Relaxed structures from a DFT study of Li on Ti's site in TiO2 (P42/mnm)

They can include metastable forms and reference structures, such as a clean host or a free molecule. Learned potentials proposed many of the starting structures, and made any amorphous part.

A periodic cell (LiO128Ti63, atomic moments summing to 0.9 μB), relaxed in r2SCAN:
192
Lattice="-9.1927 -9.1927 0 9.1927 -9.1927 0 0 -9.1927 11.8124" pbc="T T T"
Ti 0.015 -13.823 0.004
O -3.176 -12.405 0.003
O 1.406 -12.422 0
O -5.934 -10.627 0.014
O -1.384 -10.605 0
O 3.215 -10.618 0.002
Ti -4.571 -9.186 0.003
Ti 4.597 -9.207 0.002
O -3.182 -7.807 0.003
O 1.402 -7.799 -0.001
O 6.004 -7.811 0.007
O -1.39 -5.995 0.003
Ti 0.008 -4.597 0.003
O -3.224 -3.233 0.006
Ti -4.521 -13.854 0.064
Li 8.884 -9.195 0.077
Ti -2.234 -16.145 1.479
O 0.903 -14.76 1.47
O -3.685 -14.695 1.503
O -5.48 -12.916 1.47
O -0.876 -12.907 1.477
O 3.683 -12.934 1.477
Ti -2.279 -11.499 1.481
Ti 2.307 -11.511 1.479
Ti -6.951 -11.419 1.473
Ti 6.958 -11.445 1.454
O -3.671 -10.088 1.479
O 0.909 -10.106 1.469
O 5.508 -10.099 1.48
O -5.514 -8.302 1.47
O -0.896 -8.303 1.468
O 3.701 -8.306 1.473
Ti -2.283 -6.899 1.482
Ti 2.307 -6.904 1.467
O -3.717 -5.529 1.473
O 0.917 -5.495 1.467
O -0.886 -3.698 1.482
O -0.893 -17.408 1.579
O -8.249 -10.125 1.575
Ti 2.458 -15.961 1.664
Ti 0.043 -18.363 2.853
Ti -4.619 -13.748 2.947
O 3.206 -10.606 2.95
Ti -0.01 -9.189 2.921
O 1.404 -7.8 2.936
O -1.395 -5.995 2.944
O 3.205 -6.001 2.945
O -3.206 -16.988 2.97
O 1.449 -16.97 2.955
O -1.407 -15.163 2.975
O 3.243 -15.162 3.034
Ti -0.006 -13.809 2.962
Ti 4.713 -13.735 2.955
O -7.768 -12.417 2.968
O -3.185 -12.392 2.955
O 1.408 -12.412 2.956
O 6.012 -12.393 2.953
O -5.957 -10.61 2.965
O -1.383 -10.605 2.954
O 7.803 -10.584 2.958
Ti -4.588 -9.218 2.959
Ti 4.619 -9.196 2.951
O -3.202 -7.794 2.951
Ti 0.023 -4.585 2.951
O 0.93 -19.282 4.448
O 3.698 -17.501 4.441
Ti -2.292 -16.092 4.428
O -3.685 -14.689 4.439
O 0.908 -14.704 4.442
O 5.503 -14.676 4.437
O -5.48 -12.886 4.442
O -0.882 -12.894 4.434
O 3.706 -12.879 4.423
O 8.302 -12.887 4.421
Ti -6.899 -11.481 4.432
Ti -2.293 -11.511 4.433
Ti 2.307 -11.497 4.425
Ti 6.924 -11.477 4.43
O -3.679 -10.097 4.431
O 0.907 -10.1 4.414
O 5.505 -10.104 4.426
O -0.897 -8.298 4.412
O 3.697 -8.308 4.425
Ti -2.301 -6.889 4.427
Ti 2.317 -6.891 4.388
O 0.9 -5.512 4.425
O -0.886 -17.474 4.453
Ti 2.263 -16.147 4.534
Ti -0.019 -18.409 5.848
O -1.389 -19.795 5.907
O -3.192 -16.992 5.912
O 1.397 -16.995 5.945
O 5.988 -16.983 5.896
O -5.983 -15.191 5.87
O -1.384 -15.185 5.919
O 3.201 -15.191 5.918
O 7.788 -15.179 5.898
Ti -4.58 -13.816 5.888
Ti 0.018 -13.799 5.916
Ti 4.543 -13.737 5.906
O -7.786 -12.4 5.903
O -3.176 -12.391 5.92
O 1.404 -12.387 5.914
O 5.998 -12.39 5.904
O -5.972 -10.608 5.919
O -1.386 -10.596 5.906
O 3.199 -10.592 5.912
Ti -4.591 -9.207 5.912
Ti 0.018 -9.231 5.858
Ti 4.599 -9.196 5.899
O 1.4 -7.806 5.87
Ti 0.013 -4.605 5.898
Ti -6.908 -16.125 7.299
O -0.921 -8.268 7.336
O -0.891 -22.087 7.382
Ti -2.301 -20.707 7.384
Ti 2.303 -20.697 7.386
O -3.682 -19.299 7.375
O 0.91 -19.301 7.389
O -5.481 -17.494 7.372
O -0.891 -17.496 7.387
O 3.695 -17.5 7.381
Ti -2.275 -16.101 7.379
Ti 2.322 -16.079 7.438
Ti 6.85 -16.049 7.369
O -8.285 -14.689 7.363
O -3.684 -14.699 7.384
O 0.926 -14.672 7.405
O 5.487 -14.677 7.366
O -5.487 -12.906 7.385
O -0.886 -12.887 7.389
O 3.684 -12.887 7.401
Ti -2.277 -11.489 7.385
Ti 2.25 -11.438 7.396
O -3.666 -10.09 7.393
O 0.896 -10.069 7.367
Ti -0.015 -23.005 8.847
Ti -4.562 -18.403 8.849
Ti 0.007 -18.404 8.82
O -7.801 -16.956 8.76
O 5.965 -16.97 8.837
O -5.978 -15.193 8.806
O 7.778 -15.168 8.834
Ti -4.527 -13.742 8.834
Ti -0.13 -9.053 8.808
O -3.186 -21.597 8.86
O 1.409 -21.612 8.866
O -1.39 -19.799 8.86
O 3.211 -19.804 8.864
Ti 4.607 -18.385 8.864
O -3.173 -17 8.857
O 1.405 -16.988 8.869
O -1.385 -15.187 8.865
O 3.218 -15.198 8.872
Ti 0.002 -13.773 8.87
Ti 4.648 -13.821 8.857
O -3.189 -12.393 8.851
O 1.362 -12.309 8.915
O -1.332 -10.604 8.886
O 3.205 -10.579 8.878
O 8.25 -17.442 10.235
Ti -6.819 -16.025 10.176
O 0.886 -23.963 10.344
O -0.877 -22.1 10.338
O 3.685 -22.123 10.336
Ti -2.274 -20.697 10.343
Ti 2.299 -20.702 10.331
O -3.68 -19.3 10.336
O 0.912 -19.3 10.336
O 5.509 -19.29 10.329
O -5.429 -17.457 10.312
O -0.889 -17.497 10.338
O 3.697 -17.501 10.344
Ti -2.277 -16.094 10.333
Ti 6.924 -16.133 10.346
O -3.711 -14.719 10.339
O 0.923 -14.677 10.339
O 5.502 -14.695 10.329
O -0.915 -12.915 10.342
O 3.724 -12.916 10.338
Ti 2.302 -16.095 10.357
Ti 2.455 -11.61 10.368
Ti -2.269 -11.472 10.372
O 1.181 -9.706 10.411
O -7.616 -17.859 11.159
O -1.409 -24.378 11.811
Ti 0.013 -18.407 11.784
O -6.099 -15.306 11.801
O 3.218 -15.204 11.811
Ti -4.576 -13.775 11.797
O 1.382 -12.351 11.79
O -1.433 -10.663 11.803

A periodic cell (LiO52Ti25, charge +1), relaxed in HSE06:
78
Lattice="9.1927 0 -2.9531 0 4.5963 -8.8593 4.5963 9.1927 0" pbc="T T T"
Ti 6.966 6.829 -10.349
O 10.079 8.217 -10.332
O 8.301 10.031 -10.322
Ti 11.517 11.491 -10.302
O 10.044 12.963 -10.315
O 8.262 5.557 -10.226
Ti 9.25 4.637 -8.978
O 5.915 6.028 -8.854
O 3.071 7.681 -8.859
Ti 4.657 9.276 -8.867
O 5.961 10.65 -8.89
O 12.358 12.378 -8.859
O 10.627 6.039 -8.832
O 7.759 7.796 -8.829
Ti 9.247 9.069 -8.837
O 10.572 10.581 -8.84
O 7.873 12.3 -8.835
Ti 4.726 4.568 -8.748
O 3.662 5.488 -7.358
O 8.252 5.507 -7.379
Ti 6.893 6.897 -7.373
O 5.457 8.308 -7.383
O 10.09 8.294 -7.352
O 8.28 10.048 -7.404
O 3.685 10.076 -7.364
O 12.884 10.113 -7.372
Ti 11.455 11.484 -7.398
Ti 6.855 11.63 -7.42
O 0.957 3.713 -7.306
O 5.498 3.726 -7.348
Ti 11.414 6.842 -7.217
Ti 2.471 7.032 -7.171
Ti 9.022 4.6 -5.966
Ti 9.1 9.341 -5.954
O 3.223 3.187 -5.911
O 7.753 3.206 -5.921
O 5.97 6.031 -5.887
O 10.567 5.989 -5.886
O 7.752 7.792 -5.905
Ti 4.694 9.236 -5.922
O 6.006 10.599 -5.92
O 10.545 10.626 -5.913
Ti 4.507 4.63 -5.814
O 3.241 7.834 -5.826
Ti 2.19 2.344 -4.47
Ti 6.832 6.974 -4.47
O 10.097 8.283 -4.456
O 12.852 10.143 -4.508
Ti 6.918 2.23 -4.391
O 0.889 3.738 -4.429
O 10.031 3.675 -4.424
O 5.49 3.757 -4.405
O 3.69 5.503 -4.391
O 8.26 5.456 -4.419
O 5.506 8.344 -4.412
O 8.287 10.051 -4.403
Ti 11.561 6.854 -4.329
Ti 9.278 9.043 -3.099
O 1.358 1.52 -3.025
O 3.231 3.206 -2.987
Ti 9.196 4.617 -2.995
O 7.867 7.709 -2.972
Ti 4.479 9.324 -2.953
O 5.952 1.402 -2.934
O 7.755 3.173 -2.946
Ti 4.747 4.631 -2.933
O 10.533 5.957 -2.926
O 5.96 6.09 -2.88
O 12.305 7.699 -2.928
O 3.247 7.774 -2.882
Li 13.484 9.126 -2.898
Ti 2.303 2.554 -1.628
Ti 7.096 6.804 -1.473
O 5.892 8.663 -1.456
O 5.471 3.735 -1.446
O 3.654 5.441 -1.444
O 3.287 0.761 -1.327
O 1.97 0.504 -0.806

A periodic cell (LiO52Ti25, net moment 1 μB), relaxed in HSE06:
78
Lattice="9.1927 0 -2.9531 0 4.5963 -8.8593 4.5963 9.1927 0" pbc="T T T"
Ti 6.985 6.87 -10.332
O 10.088 8.205 -10.33
O 8.323 10.032 -10.322
Ti 11.511 11.494 -10.311
O 10.079 12.896 -10.315
O 8.277 5.578 -10.202
Ti 9.223 4.611 -8.96
Ti 4.616 4.689 -8.872
O 3.077 7.672 -8.863
Ti 4.6 9.232 -8.901
O 5.978 10.626 -8.883
O 7.827 12.353 -8.86
O 12.362 12.388 -8.858
O 5.969 6.023 -8.827
O 10.638 6.018 -8.83
O 7.765 7.812 -8.819
Ti 9.255 9.106 -8.777
O 10.58 10.575 -8.84
O 5.483 3.742 -7.382
O 3.659 5.492 -7.387
O 8.28 5.511 -7.356
Ti 6.9 6.882 -7.367
O 5.461 8.294 -7.386
O 8.308 10.045 -7.393
O 3.689 10.059 -7.375
O 12.878 10.124 -7.41
Ti 6.848 11.621 -7.429
Ti 11.386 11.564 -7.397
O 0.93 3.67 -7.272
O 10.099 8.276 -7.345
Ti 11.431 6.802 -7.236
Ti 2.452 7.034 -7.167
Ti 4.702 9.241 -5.952
O 3.228 3.189 -5.921
O 7.747 3.223 -5.927
Ti 4.566 4.592 -5.866
Ti 9.057 4.593 -5.936
O 5.983 6.024 -5.881
O 10.582 5.97 -5.878
O 7.765 7.796 -5.88
Ti 9.129 9.302 -5.887
O 6.028 10.577 -5.922
O 10.541 10.638 -5.922
O 3.235 7.824 -5.828
O 12.817 10.145 -4.555
Ti 2.208 2.354 -4.47
Ti 6.922 2.234 -4.407
O 10.064 3.608 -4.414
O 0.89 3.722 -4.42
O 5.482 3.745 -4.417
O 3.7 5.493 -4.406
O 8.302 5.453 -4.402
Ti 6.849 6.986 -4.44
O 5.49 8.322 -4.421
O 10.088 8.297 -4.429
O 8.305 10.082 -4.407
Ti 11.486 6.928 -4.327
O 1.399 1.448 -3.046
O 3.203 3.195 -2.985
Ti 9.27 4.533 -3.014
Ti 9.237 9.16 -2.962
Ti 4.42 9.319 -3.026
O 6.018 1.397 -2.939
O 7.772 3.185 -2.943
Ti 4.702 4.649 -2.946
O 10.568 5.945 -2.93
O 5.97 6.066 -2.891
O 12.319 7.704 -2.928
O 3.235 7.767 -2.904
O 7.798 7.778 -2.929
Li 13.406 9.188 -2.864
Ti 2.382 2.356 -1.636
O 3.754 0.927 -1.501
O 5.463 3.718 -1.457
O 3.669 5.455 -1.457
Ti 7.113 6.737 -1.456
O 5.743 8.715 -1.398
O 1.521 0.523 -0.661

A periodic cell (LiO52Ti25, charge -1), relaxed in HSE06:
78
Lattice="9.1927 0 -2.9531 0 4.5963 -8.8593 4.5963 9.1927 0" pbc="T T T"
Ti 6.993 6.862 -10.329
O 10.076 8.224 -10.335
O 8.304 10.077 -10.321
Ti 11.533 11.495 -10.317
O 10.092 12.885 -10.317
O 8.273 5.565 -10.214
Ti 9.211 4.611 -8.957
Ti 4.62 4.675 -8.873
O 3.069 7.654 -8.859
Ti 4.624 9.231 -8.876
O 5.971 10.64 -8.884
O 12.374 12.383 -8.857
O 5.976 6.022 -8.83
O 10.627 6.018 -8.833
O 7.766 7.813 -8.83
Ti 9.222 9.137 -8.8
O 10.583 10.577 -8.844
O 7.817 12.379 -8.85
O 5.491 3.735 -7.388
O 3.671 5.492 -7.381
O 8.28 5.511 -7.356
Ti 6.888 6.888 -7.356
O 5.464 8.298 -7.387
O 10.098 8.283 -7.359
O 8.299 10.047 -7.397
O 3.686 10.06 -7.379
O 12.885 10.107 -7.395
Ti 11.412 11.519 -7.397
Ti 6.84 11.614 -7.4
O 0.938 3.672 -7.259
Ti 11.427 6.809 -7.24
Ti 2.44 7.022 -7.169
O 3.238 3.186 -5.926
O 7.746 3.226 -5.932
Ti 4.578 4.582 -5.877
Ti 9.08 4.575 -5.948
O 5.986 6.012 -5.892
O 10.573 5.977 -5.881
O 7.767 7.79 -5.885
Ti 4.709 9.272 -5.893
Ti 9.138 9.275 -5.896
O 6.03 10.581 -5.92
O 10.524 10.649 -5.935
O 3.226 7.816 -5.84
O 12.759 10.139 -4.598
Ti 6.913 2.253 -4.41
Ti 2.268 2.375 -4.4
O 10.057 3.621 -4.411
O 0.899 3.731 -4.415
O 5.476 3.745 -4.407
O 3.684 5.479 -4.408
O 8.285 5.454 -4.408
Ti 6.862 6.95 -4.421
O 5.493 8.301 -4.441
O 10.109 8.3 -4.449
O 8.317 10.076 -4.416
Ti 11.495 6.929 -4.331
O 1.382 1.432 -3.093
O 3.194 3.155 -2.95
Ti 9.253 4.554 -3.008
O 7.828 7.76 -2.966
Ti 9.254 9.176 -2.96
O 6.025 1.397 -2.946
O 7.771 3.188 -2.944
Ti 4.649 4.625 -2.926
O 10.567 5.957 -2.936
O 5.951 6.08 -2.884
O 3.248 7.745 -2.912
O 12.325 7.713 -2.932
Li 13.559 9.181 -2.916
Ti 4.475 9.264 -2.949
O 3.801 0.909 -1.525
Ti 2.298 2.235 -1.534
O 5.464 3.719 -1.455
Ti 7.069 6.832 -1.457
O 3.661 5.446 -1.45
O 5.721 8.723 -1.425
O 1.425 0.718 -0.694

A periodic cell (LiO52Ti25, charge -3), relaxed in HSE06:
78
Lattice="9.1927 0 -2.9531 0 4.5963 -8.8593 4.5963 9.1927 0" pbc="T T T"
Ti 6.951 6.833 -10.36
Ti 11.552 11.49 -10.377
O 10.075 8.293 -10.328
O 8.303 10.072 -10.337
O 10.079 12.904 -10.324
O 8.244 5.543 -10.207
Ti 9.176 4.589 -8.963
O 10.598 6.008 -8.852
O 1.471 6.068 -8.854
O 3.215 7.82 -8.851
Ti 9.158 9.233 -8.879
O 5.996 10.618 -8.852
O 7.775 12.399 -8.854
O 12.37 12.384 -8.863
Ti 4.605 4.591 -8.849
O 5.968 6.016 -8.833
O 7.768 7.81 -8.836
Ti 4.607 9.154 -8.837
O 10.574 10.591 -8.844
O 5.477 3.712 -7.391
O 3.69 5.49 -7.37
O 8.284 5.506 -7.36
Ti 2.266 6.864 -7.409
Ti 6.92 6.877 -7.395
Ti 11.469 6.898 -7.381
O 5.486 8.31 -7.375
O 10.084 8.294 -7.372
O 3.705 10.102 -7.378
O 8.3 10.076 -7.374
O 12.883 10.103 -7.402
Ti 6.82 11.547 -7.378
Ti 11.482 11.454 -7.401
O 0.936 3.655 -7.254
Ti 9.208 4.59 -5.953
O 3.216 3.186 -5.882
O 7.767 3.213 -5.928
Ti 4.594 4.588 -5.877
O 5.998 6.002 -5.902
O 10.586 5.991 -5.921
O 3.198 7.802 -5.883
O 7.789 7.792 -5.902
Ti 9.173 9.196 -5.928
O 6.021 10.584 -5.874
O 10.568 10.611 -5.926
Ti 4.586 9.149 -5.841
O 12.846 10.139 -4.556
Ti 2.296 2.3 -4.431
Ti 6.963 2.25 -4.448
O 0.899 3.69 -4.402
O 5.48 3.719 -4.431
O 10.077 3.696 -4.432
O 3.699 5.497 -4.431
O 8.294 5.487 -4.427
Ti 6.892 6.868 -4.426
Ti 11.537 6.906 -4.411
O 5.497 8.289 -4.445
O 10.089 8.307 -4.433
O 8.304 10.084 -4.416
Li 9.191 0.004 -2.953
O 6.009 1.396 -2.951
O 3.211 3.202 -2.956
O 7.789 3.176 -2.955
Ti 9.202 4.617 -2.963
O 6.017 5.988 -2.966
O 10.573 5.971 -2.955
O 12.313 7.727 -2.955
O 3.185 7.786 -2.953
O 7.816 7.778 -2.968
Ti 9.195 9.168 -2.962
O 1.416 1.408 -2.943
Ti 4.594 4.551 -2.941
Ti 4.596 9.199 -2.848
O 5.536 8.255 -1.594
O 3.7 0.894 -1.481
O 5.481 3.721 -1.467
O 3.706 5.504 -1.48
Ti 6.818 6.959 -1.472
Ti 2.277 2.265 -1.442

A periodic cell (LiO52Ti25, charge +1), relaxed in DD-RSH-CAM:
78
Lattice="9.1927 0 -2.9531 0 4.5963 -8.8593 4.5963 9.1927 0" pbc="T T T"
Ti 6.963 6.825 -10.343
O 10.079 8.226 -10.328
O 8.309 10.035 -10.322
Ti 11.517 11.472 -10.309
O 10.028 12.966 -10.314
O 8.256 5.555 -10.209
Ti 9.243 4.633 -8.965
O 5.918 6.028 -8.852
O 3.049 7.66 -8.86
Ti 4.678 9.285 -8.865
O 5.974 10.651 -8.89
O 12.35 12.372 -8.861
O 10.633 6.042 -8.832
O 7.755 7.794 -8.828
Ti 9.24 9.085 -8.827
O 10.576 10.578 -8.837
O 7.862 12.307 -8.833
Ti 4.715 4.566 -8.745
O 3.67 5.488 -7.354
O 8.257 5.505 -7.374
Ti 6.894 6.899 -7.373
O 5.459 8.314 -7.385
O 10.089 8.293 -7.352
O 8.294 10.043 -7.401
O 3.694 10.074 -7.368
O 12.889 10.11 -7.377
Ti 11.462 11.49 -7.4
Ti 6.846 11.635 -7.411
O 0.954 3.707 -7.289
O 5.491 3.726 -7.349
Ti 11.425 6.849 -7.227
Ti 2.464 7.032 -7.171
Ti 9.034 4.605 -5.963
O 3.217 3.191 -5.907
O 7.746 3.208 -5.922
O 5.975 6.03 -5.888
O 10.576 5.991 -5.889
O 7.75 7.788 -5.905
Ti 4.694 9.234 -5.914
Ti 9.116 9.331 -5.95
O 6.013 10.601 -5.917
O 10.548 10.629 -5.914
Ti 4.524 4.632 -5.815
O 3.24 7.835 -5.829
Ti 2.203 2.346 -4.473
Ti 6.843 6.969 -4.466
O 10.096 8.282 -4.456
O 12.848 10.148 -4.527
Ti 6.918 2.24 -4.4
O 0.882 3.739 -4.428
O 10.028 3.678 -4.425
O 5.484 3.76 -4.4
O 3.699 5.508 -4.391
O 8.267 5.452 -4.419
O 5.504 8.342 -4.419
O 8.296 10.05 -4.404
Ti 11.55 6.845 -4.337
Ti 9.286 9.048 -3.097
O 1.359 1.524 -3.031
O 3.222 3.21 -2.983
Ti 9.194 4.603 -2.985
O 7.868 7.708 -2.977
Ti 4.485 9.328 -2.955
O 5.961 1.398 -2.934
O 7.758 3.167 -2.945
Ti 4.735 4.644 -2.93
O 10.536 5.948 -2.929
O 5.973 6.089 -2.88
O 12.282 7.689 -2.926
O 3.242 7.773 -2.883
Li 13.422 9.129 -2.891
Ti 2.291 2.549 -1.632
Ti 7.105 6.81 -1.474
O 5.904 8.664 -1.48
O 5.466 3.741 -1.448
O 3.667 5.449 -1.441
O 3.275 0.756 -1.329
O 1.97 0.501 -0.831

A periodic cell (LiO52Ti25, net moment 1 μB), relaxed in DD-RSH-CAM:
78
Lattice="9.1927 0 -2.9531 0 4.5963 -8.8593 4.5963 9.1927 0" pbc="T T T"
Ti 6.988 6.861 -10.329
O 10.096 8.216 -10.318
O 8.335 10.026 -10.325
Ti 11.5 11.481 -10.312
O 10.071 12.902 -10.314
O 8.268 5.57 -10.193
Ti 9.221 4.615 -8.952
Ti 4.617 4.691 -8.869
O 3.063 7.654 -8.862
Ti 4.628 9.248 -8.898
O 5.991 10.624 -8.887
O 7.822 12.354 -8.866
O 12.352 12.384 -8.863
O 5.972 6.024 -8.823
O 10.648 6.03 -8.832
O 7.77 7.803 -8.816
Ti 9.243 9.115 -8.772
O 10.577 10.575 -8.836
O 5.478 3.745 -7.384
O 3.664 5.499 -7.377
Ti 6.901 6.883 -7.36
O 5.463 8.303 -7.384
O 8.315 10.046 -7.383
O 3.697 10.06 -7.378
O 12.883 10.126 -7.415
Ti 6.842 11.631 -7.427
Ti 11.39 11.565 -7.404
O 0.933 3.667 -7.252
O 8.28 5.51 -7.349
O 10.1 8.277 -7.347
Ti 11.441 6.811 -7.242
Ti 2.454 7.038 -7.17
O 3.223 3.192 -5.919
O 7.744 3.224 -5.934
Ti 4.571 4.592 -5.866
Ti 9.068 4.591 -5.936
O 5.986 6.026 -5.876
O 10.585 5.977 -5.888
O 7.758 7.796 -5.876
Ti 4.699 9.244 -5.948
Ti 9.142 9.292 -5.885
O 6.027 10.587 -5.921
O 10.542 10.643 -5.923
O 3.236 7.826 -5.834
O 12.804 10.149 -4.574
Ti 2.214 2.352 -4.473
Ti 6.921 2.245 -4.411
O 10.072 3.609 -4.419
O 0.89 3.717 -4.421
O 5.478 3.75 -4.412
O 8.311 5.447 -4.408
O 3.703 5.494 -4.404
Ti 6.845 6.99 -4.433
O 5.488 8.329 -4.424
O 10.088 8.298 -4.423
O 8.311 10.08 -4.413
Ti 11.475 6.914 -4.338
O 1.403 1.46 -3.044
O 3.198 3.193 -2.982
Ti 9.27 4.526 -3.013
Ti 9.236 9.174 -2.962
Ti 4.421 9.326 -3.023
O 6.023 1.395 -2.944
O 7.78 3.176 -2.941
Ti 4.696 4.653 -2.94
O 10.565 5.94 -2.935
O 5.985 6.057 -2.888
O 12.289 7.686 -2.928
O 3.226 7.778 -2.904
O 7.806 7.767 -2.928
Li 13.364 9.172 -2.865
Ti 2.387 2.355 -1.635
O 3.749 0.924 -1.502
O 5.466 3.726 -1.46
O 3.679 5.455 -1.453
Ti 7.129 6.735 -1.459
O 5.723 8.707 -1.41
O 1.505 0.503 -0.68

A periodic cell (LiO52Ti25, charge -1), relaxed in DD-RSH-CAM:
78
Lattice="9.1927 0 -2.9531 0 4.5963 -8.8593 4.5963 9.1927 0" pbc="T T T"
Ti 7.004 6.854 -10.324
O 10.075 8.225 -10.321
O 8.313 10.071 -10.321
Ti 11.525 11.487 -10.328
O 10.087 12.89 -10.316
O 8.267 5.56 -10.2
Ti 9.212 4.616 -8.935
Ti 4.634 4.675 -8.868
O 3.009 7.593 -8.858
Ti 4.714 9.314 -8.877
O 5.987 10.646 -8.88
O 7.813 12.379 -8.855
O 12.362 12.376 -8.863
O 5.976 6.023 -8.83
O 10.626 6.015 -8.827
O 7.766 7.807 -8.829
Ti 9.234 9.127 -8.791
O 10.585 10.577 -8.844
O 5.487 3.733 -7.391
O 3.681 5.484 -7.369
O 8.279 5.506 -7.355
Ti 6.886 6.897 -7.353
O 5.468 8.306 -7.393
O 10.098 8.28 -7.361
O 8.312 10.039 -7.392
O 3.7 10.067 -7.38
O 12.884 10.105 -7.406
Ti 11.419 11.518 -7.405
Ti 6.856 11.644 -7.381
O 0.945 3.672 -7.238
Ti 11.443 6.811 -7.246
Ti 2.434 7.011 -7.18
O 3.236 3.191 -5.921
O 7.741 3.226 -5.936
Ti 4.579 4.585 -5.876
Ti 9.068 4.584 -5.927
O 5.992 6.014 -5.89
O 10.583 5.98 -5.887
O 7.758 7.786 -5.886
Ti 4.693 9.282 -5.9
Ti 9.14 9.281 -5.893
O 6.029 10.587 -5.925
O 10.522 10.65 -5.936
O 3.228 7.813 -5.848
O 12.738 10.148 -4.614
Ti 6.901 2.266 -4.418
Ti 2.243 2.379 -4.397
O 10.049 3.624 -4.42
O 0.89 3.732 -4.417
O 5.471 3.747 -4.406
O 8.3 5.441 -4.409
O 3.692 5.483 -4.407
Ti 6.83 6.967 -4.423
O 5.489 8.302 -4.441
O 10.104 8.296 -4.442
O 8.32 10.069 -4.416
Ti 11.483 6.921 -4.335
O 1.371 1.436 -3.101
O 3.189 3.149 -2.954
Ti 9.267 4.53 -3.015
O 7.825 7.753 -2.965
Ti 9.272 9.192 -2.965
O 6.025 1.398 -2.946
O 7.774 3.172 -2.943
Ti 4.647 4.619 -2.916
O 10.564 5.943 -2.937
O 5.971 6.07 -2.887
O 3.238 7.749 -2.906
O 12.305 7.699 -2.932
Li 13.546 9.175 -2.924
Ti 4.469 9.273 -2.936
O 3.794 0.899 -1.526
Ti 2.315 2.214 -1.531
O 5.465 3.732 -1.453
Ti 7.123 6.829 -1.482
O 3.678 5.45 -1.447
O 5.69 8.741 -1.435
O 1.397 0.724 -0.708

A periodic cell (LiO52Ti25, charge -3), relaxed in DD-RSH-CAM:
78
Lattice="9.1927 0 -2.9531 0 4.5963 -8.8593 4.5963 9.1927 0" pbc="T T T"
Ti 6.952 6.831 -10.353
Ti 11.547 11.486 -10.377
O 10.077 8.296 -10.325
O 8.306 10.064 -10.336
O 10.072 12.903 -10.321
O 8.245 5.541 -10.196
Ti 9.177 4.589 -8.957
Ti 4.601 4.595 -8.85
O 10.603 6.012 -8.853
O 1.484 6.078 -8.857
O 3.219 7.823 -8.854
Ti 9.162 9.229 -8.877
O 6.001 10.624 -8.854
O 7.773 12.396 -8.856
O 12.363 12.38 -8.86
O 5.968 6.023 -8.835
O 7.764 7.808 -8.836
Ti 4.607 9.164 -8.84
O 10.577 10.594 -8.841
O 5.474 3.715 -7.39
O 3.697 5.492 -7.371
O 8.29 5.497 -7.357
Ti 2.269 6.868 -7.411
Ti 6.92 6.876 -7.396
Ti 11.469 6.897 -7.381
O 5.487 8.316 -7.38
O 10.082 8.294 -7.37
O 3.705 10.096 -7.378
O 8.305 10.068 -7.374
O 12.891 10.098 -7.406
Ti 6.822 11.55 -7.377
Ti 11.485 11.456 -7.397
O 0.938 3.657 -7.242
O 3.216 3.179 -5.882
O 7.758 3.214 -5.926
Ti 4.592 4.591 -5.88
Ti 9.208 4.588 -5.945
O 6.002 6.008 -5.902
O 10.588 5.994 -5.918
O 3.195 7.8 -5.884
O 7.784 7.785 -5.902
Ti 4.587 9.154 -5.852
Ti 9.175 9.195 -5.925
O 6.029 10.585 -5.878
O 10.566 10.617 -5.924
O 12.844 10.139 -4.568
Ti 6.961 2.248 -4.449
Ti 2.293 2.3 -4.43
O 0.892 3.694 -4.401
O 5.475 3.727 -4.432
O 10.077 3.7 -4.433
O 3.701 5.496 -4.432
O 8.294 5.48 -4.424
Ti 6.892 6.87 -4.423
Ti 11.532 6.903 -4.405
O 5.493 8.296 -4.449
O 10.082 8.305 -4.433
O 8.307 10.081 -4.415
Li 9.192 0.004 -2.954
O 6.012 1.401 -2.95
O 3.208 3.199 -2.96
O 7.783 3.17 -2.954
Ti 9.201 4.607 -2.96
O 6.023 5.988 -2.967
O 10.567 5.966 -2.953
O 12.3 7.717 -2.952
O 3.178 7.78 -2.953
O 7.817 7.772 -2.968
Ti 9.199 9.167 -2.96
O 1.421 1.411 -2.947
Ti 4.592 4.555 -2.94
Ti 4.595 9.197 -2.854
O 5.536 8.255 -1.606
O 3.708 0.896 -1.484
O 5.479 3.73 -1.469
O 3.704 5.499 -1.482
Ti 6.819 6.961 -1.476
Ti 2.278 2.27 -1.443
